Relaxed structures from a DFT study of W on Ti's site in SrTiO3 (Pm-3m)

They can include metastable forms and reference structures, such as a clean host or a free molecule. Learned potentials proposed many of the starting structures, and made any amorphous part.

A periodic cell (O36Sr12Ti11W, charge +2), relaxed in DD-RSH-CAM:
60
Lattice="3.9067 7.8133 3.9067 3.9067 3.9067 -7.8133 -3.9067 7.8133 -3.9067" pbc="T T T"
Ti 1.963 9.706 -9.755
O 0.004 9.772 -9.772
W 1.952 13.672 -9.766
O 1.957 13.677 -7.858
Sr -0.003 7.811 -7.806
Sr 3.878 7.836 -7.841
O -1.952 9.764 -7.812
O 1.953 9.775 -7.822
Sr -0.033 11.697 -7.776
Sr 3.932 11.695 -7.786
Sr 3.933 15.643 -7.785
O 0.002 5.857 -5.859
Ti 1.877 5.853 -5.865
O 3.951 5.855 -5.866
O -1.955 7.814 -5.855
O 1.956 7.806 -5.863
Ti -1.961 9.76 -5.936
O -0.006 9.764 -5.857
Ti 1.947 9.765 -5.854
O 3.914 9.759 -5.861
O 1.953 11.727 -5.866
O 0.006 13.676 -5.862
O 3.907 13.676 -5.863
Ti 5.858 13.671 -5.86
O 1.954 15.626 -5.866
Ti 1.958 13.678 -5.784
Sr 0.01 3.905 -3.905
O -1.957 5.865 -3.903
O 1.956 5.858 -3.913
Sr 0.038 7.789 -3.937
Sr 3.868 7.834 -3.878
O -1.956 9.762 -3.863
O 1.95 9.768 -3.901
O 5.862 9.761 -3.911
Sr 0.031 11.742 -3.944
Sr 3.894 11.72 -3.908
O 1.951 13.676 -3.909
O 5.862 13.67 -3.907
O 0 1.951 -1.951
O -1.954 3.914 -1.955
O -0.008 5.868 -1.952
Ti 1.957 5.86 -1.959
O 1.951 7.821 -1.951
O -1.955 7.857 -1.957
O -0.045 9.771 -1.95
O 3.904 9.768 -1.955
Ti 5.892 9.765 -1.987
O -1.951 11.674 -1.953
O 5.862 11.719 -1.958
O 1.953 3.9 -1.947
Ti 2.026 9.772 -1.948
O 1.95 11.72 -1.949
O -0.005 13.667 -1.949
Ti 1.918 13.673 -1.92
O 1.953 5.851 0.008
Sr 3.907 7.813 -0.007
O 1.951 9.77 0
Ti 1.941 5.917 1.942
O 1.953 7.805 1.953
Sr 3.876 7.794 3.877

A periodic cell (O36Sr12Ti11W, atomic moments summing to 1.9 μB), relaxed in DD-RSH-CAM:
60
Lattice="3.9067 7.8133 3.9067 3.9067 3.9067 -7.8133 -3.9067 7.8133 -3.9067" pbc="T T T"
O 1.96 11.649 -9.759
O 1.957 5.858 -7.809
O 1.953 9.747 -7.803
Sr -0.024 11.704 -7.794
O 1.952 13.674 -7.796
O 0.004 5.863 -5.861
Ti 1.929 5.857 -5.859
O 3.887 5.857 -5.86
O 1.947 7.814 -5.853
Ti -1.953 9.764 -5.884
O -0.005 9.77 -5.856
Ti 1.957 9.766 -5.865
O 3.896 9.785 -5.862
O 1.944 11.717 -5.855
O 0.003 13.669 -5.864
O 3.901 13.674 -5.865
O 1.944 15.631 -5.855
O 3.897 17.564 -5.859
Ti 1.952 13.674 -5.837
O 1.952 1.956 -3.901
O 1.956 5.864 -3.911
Sr 0.02 7.798 -3.929
Sr 3.884 7.827 -3.886
O -1.953 9.765 -3.925
O 1.949 9.761 -3.902
O 5.858 9.781 -3.899
Sr 0.021 11.734 -3.928
Sr 3.906 11.72 -3.908
Sr 7.789 11.706 -3.93
O 1.953 13.67 -3.912
Sr 3.906 15.625 -3.909
O 1.961 3.908 -1.959
O 0.008 5.84 -1.951
O 1.958 7.811 -1.961
W -1.955 9.766 -1.954
O 0.017 9.768 -1.953
Ti 1.975 9.768 -1.956
O 3.9 9.763 -1.953
Ti 5.873 9.765 -1.968
O 1.959 11.724 -1.962
O 0.008 13.688 -1.954
O 1.961 15.622 -1.959
O 0.004 1.952 -1.948
Ti -1.949 5.871 -1.949
Ti 1.948 5.859 -1.95
O 5.853 11.715 -1.946
Ti 1.938 13.673 -1.94
Sr -0.023 3.92 -0.023
O 1.952 5.879 -0.01
Sr 0.023 7.798 0.022
Sr 3.906 7.814 0
O 1.949 9.767 -0.004
Sr 0.024 11.733 0.023
Sr 3.905 11.718 -0.001
O 1.954 13.658 -0.008
O 1.946 3.976 1.945
Ti 1.947 5.847 1.947
O 1.953 7.826 1.953
Ti 1.953 9.766 1.952
O 1.953 11.706 1.954

A periodic cell (O36Sr12Ti11W, charge +1, atomic moments summing to 1 μB), relaxed in DD-RSH-CAM:
60
Lattice="3.9067 7.8133 3.9067 3.9067 3.9067 -7.8133 -3.9067 7.8133 -3.9067" pbc="T T T"
O 1.965 5.857 -7.809
O 1.957 9.753 -7.81
Sr -0.024 11.698 -7.783
Sr 3.925 11.7 -7.788
O 1.947 13.673 -7.791
Sr 3.927 15.64 -7.786
O 1.966 3.912 -5.856
O 0.008 5.856 -5.861
Ti 1.877 5.853 -5.863
O 3.962 5.851 -5.865
O 1.968 7.8 -5.856
O 5.853 7.838 -5.862
Ti -1.959 9.763 -5.888
O 0 9.761 -5.862
Ti 1.944 9.765 -5.861
O 3.908 9.769 -5.858
Ti 5.841 9.781 -5.869
O 1.948 11.713 -5.852
O 3.907 13.673 -5.859
Ti 5.858 13.672 -5.86
O 1.951 15.636 -5.853
O 3.909 17.579 -5.863
Ti 1.956 13.675 -5.833
O 1.953 1.959 -3.903
Sr 0.006 3.904 -3.896
O 1.964 5.867 -3.916
Sr 0.021 7.798 -3.929
Sr 3.883 7.827 -3.885
O -1.948 9.766 -3.93
O 1.942 9.759 -3.898
O 5.859 9.778 -3.898
Sr 0.022 11.74 -3.937
Sr 3.898 11.721 -3.918
O 1.953 13.667 -3.911
Sr 3.897 15.628 -3.909
O 1.958 3.913 -1.962
O -0.002 5.856 -1.955
Ti 1.959 5.859 -1.953
O 3.906 5.865 -1.952
O -1.948 7.788 -1.952
O 1.938 7.826 -1.958
W -1.954 9.766 -1.954
Ti 2.027 9.771 -1.951
O 3.898 9.77 -1.953
Ti 5.897 9.764 -1.971
O 1.941 11.713 -1.958
O -0.003 13.674 -1.951
O 1.955 15.616 -1.96
Ti -1.938 5.844 -1.945
O -0.056 9.774 -1.948
Ti 1.914 13.674 -1.936
Sr -0.021 3.925 -0.027
O 1.948 5.873 -0.004
Sr 3.913 7.81 0.001
O 1.941 9.769 -0.004
O 1.954 13.661 -0.009
O 1.953 7.813 1.954
O 3.906 9.766 1.952
O 1.953 11.719 1.952
Sr 3.884 7.799 3.878

A periodic cell (O36Sr12Ti11W), relaxed in DD-RSH-CAM:
60
Lattice="3.9067 7.8133 3.9067 3.9067 3.9067 -7.8133 -3.9067 7.8133 -3.9067" pbc="T T T"
O 1.949 11.669 -9.765
W 1.938 13.672 -9.766
O 1.956 5.855 -7.805
Sr 3.854 7.831 -7.839
O 1.945 9.744 -7.793
Sr -0.048 11.692 -7.782
O 1.927 13.666 -7.759
Sr 3.927 15.647 -7.786
O 1.956 3.921 -5.854
O 3.949 5.843 -5.871
Ti 1.857 5.851 -5.858
O 5.837 7.864 -5.865
Ti 5.828 9.746 -5.855
O -0.009 9.752 -5.864
Ti 1.93 9.77 -5.881
O 3.891 9.778 -5.858
O 5.85 11.733 -5.865
Ti 1.946 13.672 -5.878
O 3.894 13.674 -5.852
Ti 5.849 13.672 -5.862
O 5.848 15.612 -5.857
O 3.896 17.578 -5.866
O 1.96 7.795 -5.85
Ti -1.97 9.764 -5.844
O 1.935 11.703 -5.837
O 1.946 15.646 -5.845
O -1.955 9.773 -3.958
Sr -0.011 3.902 -3.887
O 1.955 5.874 -3.921
Sr 0.008 7.799 -3.929
Sr 3.872 7.823 -3.888
O 1.931 9.753 -3.889
O 5.843 9.786 -3.892
Sr 0.019 11.741 -3.939
Sr 3.89 11.72 -3.928
Sr 7.757 11.697 -3.94
O 1.942 13.661 -3.897
Sr 3.881 15.626 -3.914
O 1.95 3.924 -1.971
O -0.01 5.849 -1.957
Ti -1.945 5.877 -1.961
O 1.925 7.833 -1.961
Ti 2.023 9.773 -1.959
O 3.886 9.773 -1.955
Ti 5.886 9.757 -1.954
O 1.931 11.706 -1.959
Ti 1.902 13.681 -1.955
O 1.942 15.607 -1.967
Ti 1.951 5.853 -1.936
O 3.891 5.874 -1.947
O -0.071 9.785 -1.94
O -0.011 13.676 -1.948
O 3.903 13.667 -1.949
O 1.939 5.884 -0.018
Sr 0.02 7.792 0.019
Sr 3.905 7.812 0.007
O 1.929 9.772 -0.007
O 5.854 9.78 -0.01
O 1.947 13.654 -0.015
O 3.898 9.768 1.945
